Relaxed structures from a DFT study of interstitial Na in ZnSe (F-43m)

They can include metastable forms and reference structures, such as a clean host or a free molecule. Learned potentials proposed many of the starting structures, and made any amorphous part.

A periodic cell (NaSe27Zn27, charge +1), relaxed in r2SCAN:
55
Lattice="-8.4998 0 8.4998 0 8.4998 8.4998 -8.4998 8.4998 0" pbc="T T T"
Zn -2.822 2.822 0.007
Zn -5.679 5.679 0.008
Zn -8.499 8.5 0.002
Zn -2.82 0.007 2.822
Zn -5.662 2.841 2.839
Zn -0.005 2.821 2.823
Zn -8.495 5.68 2.822
Zn -2.837 5.666 2.837
Zn -5.679 8.495 2.823
Se -7.079 7.072 4.25
Se -9.922 9.917 4.249
Se -4.249 4.247 4.252
Zn -8.5 8.502 5.616
Zn -5.678 0.008 5.682
Zn -8.496 2.821 5.68
Zn -2.837 2.84 5.663
Zn -5.664 5.665 5.664
Zn -0.006 5.678 5.682
Zn -2.822 8.495 5.679
Zn -11.21 5.79 5.788
Zn -5.788 11.215 5.787
Se -7.077 4.24 7.08
Se -4.245 7.071 7.081
Se -7.141 9.848 7.147
Se -12.751 9.919 7.079
Se -9.923 12.746 7.081
Se -9.849 7.14 7.154
Zn -5.679 2.822 8.497
Zn -8.5 5.608 8.501
Zn -2.821 5.679 8.497
Zn -11.386 8.502 8.502
Zn -5.611 8.502 8.501
Zn -8.501 11.383 8.502
Se -9.921 4.239 9.926
Se -12.752 7.072 9.923
Se -7.153 7.144 9.851
Se -15.584 9.909 9.918
Se -9.859 9.85 9.861
Se -4.245 9.917 9.927
Se -12.751 12.744 9.912
Se -7.077 12.746 9.925
Se -9.915 15.58 9.918
Zn -5.79 5.796 11.219
Zn -11.216 11.22 11.211
Zn -8.503 8.504 11.388
Se -9.92 7.071 12.755
Se -12.749 9.904 12.751
Se -7.075 9.917 12.755
Se -15.589 12.743 12.752
Se -9.908 12.743 12.752
Na -12.749 12.752 12.755
Se -12.748 15.586 12.754
Se -9.915 9.908 15.588
Se -12.748 12.743 15.593
Se -15.583 15.579 15.586

A periodic cell (NaSe64Zn64, charge +1), relaxed in r2SCAN:
129
Lattice="-11.333 0 11.333 0 11.333 11.333 -11.333 11.333 0" pbc="T T T"
Zn -0.006 0.006 0.006
Zn -2.828 2.828 0.006
Zn -5.653 5.653 0.011
Zn -8.513 8.514 0.012
Zn -2.827 0.006 2.827
Zn -5.657 2.836 2.835
Zn -0.006 2.828 2.827
Zn -8.497 5.67 2.84
Zn -2.835 5.657 2.835
Zn -11.332 8.509 2.835
Zn -5.669 8.498 2.84
Zn -8.509 11.332 2.835
Se -4.252 4.25 4.253
Se -7.083 7.082 4.252
Se -9.914 9.912 4.252
Se -12.749 12.747 4.25
Zn -5.652 0.013 5.652
Zn -8.497 2.841 5.67
Zn -2.835 2.835 5.658
Zn -11.327 5.67 5.67
Zn -5.668 5.67 5.668
Zn -0.012 5.653 5.653
Zn -14.154 8.514 5.653
Zn -8.498 8.5 5.668
Zn -2.84 8.498 5.669
Zn -11.332 11.332 5.657
Zn -5.67 11.327 5.669
Zn -8.513 14.156 5.654
Se -7.083 4.25 7.084
Se -9.915 7.082 7.083
Se -4.251 7.082 7.084
Se -12.746 9.911 7.081
Se -7.083 9.913 7.084
Se -9.913 12.744 7.08
Se -15.585 12.751 7.081
Se -12.753 15.584 7.08
Zn -8.514 0.014 8.515
Zn -11.332 2.836 8.509
Zn -5.669 2.841 8.497
Zn -14.156 5.653 8.514
Zn -8.498 5.67 8.498
Zn -2.84 5.67 8.497
Zn -11.327 8.498 8.497
Zn -5.668 8.5 8.498
Zn -0.013 8.514 8.515
Zn -8.497 11.327 8.497
Zn -2.835 11.332 8.509
Zn -14.137 11.363 8.473
Zn -11.362 14.138 8.473
Zn -5.654 14.157 8.512
Zn -16.868 8.634 8.629
Zn -8.632 16.871 8.631
Se -9.913 4.25 9.914
Se -12.746 7.077 9.914
Se -7.083 7.082 9.915
Se -9.912 9.911 9.913
Se -4.252 9.912 9.915
Se -12.749 12.748 9.924
Se -7.079 12.744 9.914
Se -18.419 12.752 9.914
Se -15.587 15.585 9.913
Se -12.753 18.417 9.914
Se -15.507 9.988 9.993
Se -9.989 15.506 9.99
Zn -8.509 2.836 11.332
Zn -11.332 5.658 11.331
Zn -5.67 5.67 11.326
Zn -8.498 8.498 11.327
Zn -2.835 8.509 11.332
Zn -11.325 11.326 11.325
Zn -5.658 11.332 11.331
Zn -14.174 14.175 11.326
Zn -14.137 8.472 11.363
Zn -17.026 11.363 11.363
Zn -8.472 14.138 11.362
Zn -11.362 17.026 11.362
Se -9.914 7.077 12.746
Se -7.08 9.912 12.746
Se -21.249 12.747 12.75
Se -18.419 15.584 12.747
Se -15.586 18.417 12.747
Se -12.749 4.247 12.75
Se -15.585 7.077 12.754
Se -18.419 9.911 12.754
Se -12.749 9.922 12.75
Se -15.575 12.748 12.751
Se -9.924 12.748 12.75
Se -4.25 12.747 12.75
Se -12.749 15.574 12.75
Se -7.079 15.584 12.754
Se -9.913 18.417 12.754
Se -12.749 21.247 12.75
Zn -11.363 8.472 14.137
Zn -8.473 11.363 14.137
Zn -17.027 14.138 14.138
Zn -14.138 17.026 14.138
Zn -8.514 5.654 14.155
Zn -5.653 8.514 14.155
Zn -14.175 11.326 14.175
Zn -11.326 14.176 14.174
Se -9.992 9.989 15.508
Se -15.51 15.507 15.511
Se -12.753 7.077 15.586
Se -15.587 9.91 15.588
Se -18.42 12.744 15.586
Se -12.75 12.749 15.576
Se -7.08 12.752 15.586
Se -21.251 15.579 15.581
Se -9.912 15.585 15.588
Se -18.419 18.417 15.582
Se -12.746 18.417 15.587
Se -15.581 21.249 15.582
Zn -8.634 8.637 16.875
Zn -16.869 16.876 16.863
Zn -11.363 11.364 17.026
Zn -14.138 14.138 17.027
Se -12.753 9.911 18.42
Se -15.586 12.744 18.42
Se -9.913 12.751 18.42
Se -18.415 15.581 18.415
Se -12.746 15.584 18.42
Se -21.252 18.413 18.418
Na -18.417 18.417 18.418
Se -15.581 18.414 18.416
Se -18.415 21.251 18.418
Se -12.749 12.747 21.25
Se -15.581 15.579 21.252
Se -18.415 18.414 21.252
Se -21.251 21.249 21.252

A periodic cell (NaSe27Zn27, charge +1), relaxed in r2SCAN:
55
Lattice="-8.4998 0 8.4998 0 8.4998 8.4998 -8.4998 8.4998 0" pbc="T T T"
Zn -0.066 0.066 0.069
Zn -2.772 2.77 0.066
Zn -5.671 5.674 0.105
Zn -2.772 0.063 2.773
Zn -5.66 2.845 2.844
Zn -0.065 2.769 2.773
Zn -8.494 5.673 2.845
Zn -2.843 5.662 2.845
Zn -5.672 8.493 2.847
Se -4.252 4.248 4.256
Se -7.081 7.074 4.255
Se -9.916 9.909 4.269
Zn -5.662 0.108 5.665
Zn -8.493 2.844 5.674
Zn -2.841 2.845 5.663
Zn -11.239 5.667 5.669
Zn -5.667 5.668 5.668
Zn -0.105 5.677 5.675
Zn -8.491 8.491 5.662
Zn -2.846 8.495 5.673
Zn -5.672 11.239 5.667
Se -7.08 4.248 7.083
Se -9.902 7.091 7.099
Se -4.252 7.075 7.083
Se -12.733 9.928 7.102
Se -7.097 9.897 7.098
Se -9.931 12.734 7.101
Zn -5.674 2.845 8.494
Zn -8.492 5.662 8.492
Zn -2.845 5.674 8.496
Zn -11.326 8.507 8.506
Zn -5.662 8.492 8.49
Zn -8.503 11.332 8.504
Se -9.917 4.26 9.919
Se -12.734 7.094 9.935
Se -7.098 7.093 9.902
Se -15.568 9.912 9.922
Se -9.917 9.916 9.918
Se -4.266 9.909 9.919
Se -12.739 12.734 9.908
Se -7.097 12.733 9.935
Se -9.918 15.563 9.921
Zn -5.673 5.667 11.237
Zn -8.506 8.508 11.327
Zn -11.332 11.333 11.331
Se -9.932 7.096 12.737
Se -12.739 9.901 12.741
Se -7.098 9.928 12.736
Se -15.651 12.682 12.689
Se -9.905 12.733 12.741
Se -12.691 15.637 12.692
Na -14.172 14.165 14.173
Se -9.918 9.911 15.57
Se -15.644 15.644 15.649
Se -12.687 12.678 15.653

A periodic cell (NaSe27Zn27, net moment 1 μB), relaxed in HSE06:
55
Lattice="-8.4998 0 8.4998 0 8.4998 8.4998 -8.4998 8.4998 0" pbc="T T T"
Zn -0.001 0.001 0.002
Zn -5.675 5.673 0.003
Zn -2.822 0.003 2.825
Zn -5.666 2.84 2.837
Zn -8.498 5.673 2.827
Zn -2.836 5.668 2.837
Zn -5.672 8.501 2.829
Zn -8.498 11.325 2.83
Se -7.077 7.071 4.244
Se -9.922 9.917 4.248
Se -4.25 4.246 4.252
Zn -8.498 8.502 5.619
Zn -5.677 0.003 5.679
Zn -2.836 2.84 5.666
Zn -5.665 5.667 5.666
Zn -0.002 5.675 5.678
Zn -2.828 8.502 5.674
Zn -11.205 5.797 5.795
Zn -5.794 11.205 5.795
Se -7.076 4.235 7.079
Se -4.242 7.071 7.081
Se -12.756 9.917 7.079
Se -9.92 12.75 7.08
Se -9.846 7.147 7.157
Se -7.15 9.844 7.154
Zn -8.5 5.612 8.501
Zn -2.825 5.674 8.5
Zn -11.385 8.502 8.504
Zn -5.615 8.503 8.499
Zn -14.171 11.327 8.504
Zn -2.829 11.326 8.499
Zn -8.499 11.382 8.502
Se -7.152 7.147 9.848
Se -9.922 4.234 9.925
Se -12.757 7.071 9.924
Se -9.848 9.844 9.851
Se -15.582 9.909 9.918
Se -4.243 9.917 9.927
Se -12.748 12.747 9.925
Se -7.077 12.751 9.924
Se -9.913 15.577 9.917
Zn -5.795 5.8 11.213
Zn -11.209 11.209 11.205
Zn -8.502 8.503 11.386
Se -9.923 12.744 12.749
Se -9.921 7.072 12.76
Se -12.749 9.916 12.752
Se -7.076 9.917 12.759
Se -15.578 12.744 12.757
Na -12.75 12.749 12.754
Se -12.748 15.578 12.753
Zn -8.503 11.327 14.172
Se -9.915 9.91 15.585
Se -12.752 12.744 15.58
Se -15.584 15.578 15.589

A periodic cell (NaSe27Zn27, charge +1), relaxed in DD-RSH-CAM:
55
Lattice="-8.4998 0 8.4998 0 8.4998 8.4998 -8.4998 8.4998 0" pbc="T T T"
Zn -0.001 0 0.001
Zn -2.827 2.825 0.001
Zn -5.673 5.673 0.001
Zn -5.664 2.84 2.839
Zn -8.501 5.673 2.829
Zn -2.836 5.665 2.838
Zn -11.324 8.5 2.827
Zn -5.672 8.502 2.83
Zn -8.498 11.325 2.828
Se -7.076 7.071 4.245
Se -9.923 9.919 4.247
Se -4.25 4.247 4.252
Zn -8.498 8.501 5.615
Zn -8.502 2.826 5.675
Zn -2.838 2.84 5.664
Zn -5.664 5.665 5.665
Zn -14.175 8.5 5.677
Zn -2.828 8.501 5.674
Zn -8.5 14.174 5.676
Zn -11.206 5.799 5.795
Zn -5.794 11.21 5.794
Se -7.075 4.236 7.078
Se -4.242 7.071 7.079
Se -12.756 9.918 7.078
Se -9.921 12.752 7.079
Se -9.844 7.147 7.159
Se -7.146 9.845 7.151
Zn -8.499 5.606 8.502
Zn -11.389 8.501 8.503
Zn -5.61 8.501 8.501
Zn -14.173 11.326 8.503
Zn -8.499 11.384 8.502
Zn -11.326 14.173 8.502
Se -7.155 7.149 9.845
Se -9.923 4.236 9.926
Se -12.758 7.071 9.926
Se -9.851 9.844 9.855
Se -15.582 9.91 9.919
Se -4.243 9.918 9.928
Se -12.753 12.748 9.938
Se -7.076 12.752 9.925
Se -9.915 15.575 9.919
Zn -5.796 5.802 11.211
Zn -11.21 11.214 11.204
Zn -8.501 8.501 11.39
Se -9.922 7.072 12.76
Se -12.748 9.931 12.753
Se -7.075 9.918 12.76
Se -15.565 12.744 12.752
Se -9.936 12.743 12.754
Na -12.75 12.751 12.754
Se -12.748 15.562 12.753
Se -9.916 9.91 15.584
Se -12.747 12.743 15.567
Se -15.582 15.577 15.586

A periodic cell (NaSe27Zn27, net moment 1 μB), relaxed in DD-RSH-CAM:
55
Lattice="-8.4998 0 8.4998 0 8.4998 8.4998 -8.4998 8.4998 0" pbc="T T T"
Zn 0 0 0.002
Zn -5.665 2.84 2.837
Zn -2.836 5.667 2.837
Zn -11.325 8.497 2.829
Zn -8.493 11.328 2.834
Se -7.076 7.071 4.242
Se -9.924 9.919 4.245
Se -4.25 4.247 4.252
Zn -8.498 8.501 5.615
Zn -2.836 2.84 5.666
Zn -5.665 5.666 5.665
Zn -14.173 8.497 5.676
Zn -8.497 14.17 5.675
Zn -11.2 5.801 5.8
Zn -5.798 11.2 5.8
Se -7.075 4.232 7.078
Se -4.239 7.07 7.079
Se -12.758 9.919 7.077
Se -9.922 12.754 7.079
Se -9.838 7.155 7.165
Se -7.158 9.836 7.162
Zn -8.5 5.607 8.502
Zn -11.388 8.502 8.504
Zn -5.611 8.502 8.5
Zn -14.167 11.33 8.509
Zn -8.499 11.385 8.502
Zn -11.328 14.169 8.504
Zn -5.671 14.169 8.498
Se -7.16 7.155 9.84
Se -9.841 9.836 9.843
Se -9.924 4.232 9.927
Se -12.76 7.07 9.926
Se -15.582 9.911 9.918
Se -4.24 9.919 9.928
Se -12.749 12.748 9.942
Se -7.076 12.754 9.925
Se -9.915 15.576 9.918
Zn -5.8 5.805 11.208
Zn -11.204 11.203 11.2
Zn -14.168 8.505 11.333
Zn -8.503 14.169 11.33
Zn -8.502 8.502 11.389
Se -9.939 12.745 12.749
Se -9.922 7.071 12.763
Se -12.749 9.933 12.752
Se -7.074 9.919 12.762
Se -15.562 12.745 12.756
Na -12.75 12.749 12.754
Se -12.748 15.563 12.753
Zn -11.331 8.506 14.17
Zn -8.507 11.33 14.168
Se -9.916 9.912 15.585
Se -12.752 12.745 15.563
Se -15.583 15.577 15.587
Zn -11.333 11.329 16.994

A periodic cell (NaSe27Zn27, charge +1), relaxed in HSE06:
55
Lattice="-8.4998 0 8.4998 0 8.4998 8.4998 -8.4998 8.4998 0" pbc="T T T"
Zn -2.822 2.822 0.007
Zn -5.679 5.679 0.008
Zn -8.499 8.5 0.002
Zn -2.82 0.007 2.822
Zn -5.662 2.841 2.839
Zn -0.005 2.821 2.823
Zn -8.495 5.68 2.822
Zn -2.837 5.666 2.837
Zn -5.679 8.495 2.823
Se -7.079 7.072 4.25
Se -9.922 9.917 4.249
Se -4.249 4.247 4.252
Zn -8.5 8.502 5.616
Zn -5.678 0.008 5.682
Zn -8.496 2.821 5.68
Zn -2.837 2.84 5.663
Zn -5.664 5.665 5.664
Zn -0.006 5.678 5.682
Zn -2.822 8.495 5.679
Zn -11.21 5.79 5.788
Zn -5.788 11.215 5.787
Se -7.077 4.24 7.08
Se -4.245 7.071 7.081
Se -7.141 9.848 7.147
Se -12.751 9.919 7.079
Se -9.923 12.746 7.081
Se -9.849 7.14 7.154
Zn -5.679 2.822 8.497
Zn -8.5 5.608 8.501
Zn -2.821 5.679 8.497
Zn -11.386 8.502 8.502
Zn -5.611 8.502 8.501
Zn -8.501 11.383 8.502
Se -9.921 4.239 9.926
Se -12.752 7.072 9.923
Se -7.153 7.144 9.851
Se -15.584 9.909 9.918
Se -9.859 9.85 9.861
Se -4.245 9.917 9.927
Se -12.751 12.744 9.912
Se -7.077 12.746 9.925
Se -9.915 15.58 9.918
Zn -5.79 5.796 11.219
Zn -11.216 11.22 11.211
Zn -8.503 8.504 11.388
Se -9.92 7.071 12.755
Se -12.749 9.904 12.751
Se -7.075 9.917 12.755
Se -15.589 12.743 12.752
Se -9.908 12.743 12.752
Na -12.749 12.752 12.755
Se -12.748 15.586 12.754
Se -9.915 9.908 15.588
Se -12.748 12.743 15.593
Se -15.583 15.579 15.586

A periodic cell (NaSe27Zn27, atomic moments summing to 0.6 μB), relaxed in HSE06:
55
Lattice="-8.4998 0 8.4998 0 8.4998 8.4998 -8.4998 8.4998 0" pbc="T T T"
Zn -0.001 0.002 0.001
Zn -5.676 5.674 0.003
Zn -2.821 0.003 2.825
Zn -5.666 2.84 2.837
Zn -8.498 5.674 2.827
Zn -2.836 5.668 2.837
Zn -5.673 8.501 2.829
Zn -8.498 11.325 2.83
Se -7.077 7.071 4.244
Se -9.922 9.917 4.248
Se -4.25 4.247 4.252
Zn -8.498 8.502 5.618
Zn -5.677 0.003 5.679
Zn -2.836 2.841 5.666
Zn -5.665 5.667 5.665
Zn -0.002 5.676 5.679
Zn -2.828 8.501 5.674
Zn -11.205 5.797 5.795
Zn -5.794 11.205 5.795
Se -7.076 4.234 7.079
Se -4.242 7.071 7.081
Se -12.756 9.917 7.079
Se -9.92 12.75 7.08
Se -9.846 7.147 7.158
Se -7.15 9.843 7.154
Zn -8.5 5.61 8.501
Zn -2.824 5.674 8.499
Zn -11.386 8.502 8.504
Zn -5.614 8.503 8.499
Zn -14.171 11.327 8.504
Zn -2.829 11.326 8.499
Zn -8.499 11.382 8.502
Se -7.153 7.148 9.848
Se -9.922 4.234 9.926
Se -12.758 7.071 9.925
Se -9.848 9.843 9.851
Se -15.583 9.909 9.917
Se -4.243 9.917 9.927
Se -12.748 12.747 9.925
Se -7.077 12.751 9.924
Se -9.913 15.577 9.917
Zn -5.796 5.801 11.212
Zn -11.208 11.208 11.204
Zn -8.502 8.503 11.386
Se -9.922 12.744 12.749
Se -9.921 7.072 12.761
Se -12.749 9.915 12.752
Se -7.076 9.917 12.759
Se -15.578 12.744 12.757
Na -12.75 12.749 12.754
Se -12.748 15.579 12.753
Zn -8.503 11.327 14.173
Se -9.915 9.91 15.585
Se -12.752 12.744 15.581
Se -15.584 15.578 15.589

A periodic cell (NaSe27Zn27, charge +1), relaxed in DD-RSH-CAM:
55
Lattice="-8.4998 0 8.4998 0 8.4998 8.4998 -8.4998 8.4998 0" pbc="T T T"
Zn -2.826 2.827 0.005
Zn -8.496 5.676 2.825
Zn -2.834 5.667 2.834
Zn -5.674 8.502 2.831
Se -4.256 4.245 4.245
Se -9.923 9.912 4.247
Se -7.086 7.081 4.251
Zn -8.503 8.501 5.649
Zn -5.668 0.003 5.671
Zn -8.495 2.828 5.671
Zn -2.836 2.836 5.663
Zn -5.667 5.665 5.663
Zn -0.007 5.668 5.672
Zn -11.183 5.683 5.82
Zn -5.684 11.173 5.818
Se -7.09 4.251 7.079
Se -9.865 7.125 7.136
Se -4.259 7.084 7.076
Se -12.754 9.919 7.087
Se -7.133 9.857 7.131
Se -9.928 12.744 7.086
Zn -5.674 2.838 8.501
Zn -8.501 5.65 8.502
Zn -2.835 5.675 8.496
Zn -11.348 8.499 8.499
Zn -5.656 8.5 8.501
Zn -8.499 11.347 8.495
Zn -5.677 14.172 8.502
Zn -8.501 16.997 8.501
Se -9.92 4.248 9.917
Se -12.753 7.077 9.914
Se -7.145 7.133 9.867
Se -15.587 9.915 9.915
Se -9.868 9.866 9.858
Se -4.256 9.909 9.918
Se -7.088 12.742 9.914
Se -12.782 12.785 9.932
Se -9.924 15.576 9.916
Zn -11.181 11.315 11.169
Zn -8.503 2.834 11.328
Zn -5.827 5.826 11.32
Zn -8.507 8.503 11.344
Zn -2.833 8.498 11.33
Zn -5.67 11.332 11.332
Se -9.919 7.076 12.746
Se -12.719 9.931 12.717
Se -7.086 9.908 12.745
Na -12.766 12.745 12.737
Se -9.908 12.744 12.747
Se -15.571 12.714 12.789
Se -12.724 15.557 12.789
Zn -11.334 8.5 14.164
Se -9.921 9.912 15.579
Se -12.748 12.735 15.596
Se -15.586 15.576 15.578

A periodic cell (NaSe27Zn27, atomic moments summing to 0.6 μB), relaxed in DD-RSH-CAM:
55
Lattice="-8.4998 0 8.4998 0 8.4998 8.4998 -8.4998 8.4998 0" pbc="T T T"
Zn -2.828 2.83 0.002
Zn -8.497 5.672 2.825
Zn -2.836 5.669 2.833
Zn -8.501 11.329 2.835
Se -4.257 4.245 4.247
Se -7.085 7.082 4.246
Se -9.926 9.91 4.249
Zn -5.67 0.001 5.669
Zn -2.832 2.838 5.667
Zn -5.668 5.671 5.667
Zn -0.004 5.669 5.669
Zn -8.499 8.503 5.651
Zn -11.178 5.688 5.822
Zn -5.689 11.172 5.822
Se -7.087 4.246 7.08
Se -9.865 7.138 7.139
Se -4.254 7.083 7.08
Se -12.753 9.918 7.082
Se -7.141 9.854 7.139
Se -9.923 12.746 7.084
Zn -8.499 0 8.498
Zn -8.503 5.655 8.496
Zn -2.833 5.669 8.497
Zn -11.35 8.504 8.503
Zn -5.659 8.498 8.499
Zn -14.168 11.331 8.502
Zn -8.503 11.346 8.497
Zn -5.679 14.169 8.5
Se -9.917 4.246 9.919
Se -12.756 7.076 9.911
Se -7.145 7.132 9.865
Se -15.587 9.915 9.915
Se -9.863 9.861 9.857
Se -4.256 9.908 9.915
Se -7.09 12.742 9.913
Se -12.789 12.79 9.93
Se -9.922 15.579 9.913
Zn -11.184 11.317 11.165
Zn -5.829 5.825 11.32
Zn -14.168 8.503 11.33
Zn -8.502 8.5 11.345
Zn -2.836 8.497 11.329
Zn -5.672 11.332 11.329
Se -9.917 7.074 12.746
Se -12.715 9.932 12.714
Se -7.085 9.908 12.747
Na -12.763 12.745 12.742
Se -9.907 12.744 12.743
Se -15.572 12.712 12.791
Se -12.724 15.561 12.789
Zn -11.333 8.499 14.163
Zn -8.501 11.326 14.169
Se -9.923 9.91 15.58
Se -12.751 12.738 15.596
Se -15.588 15.579 15.578
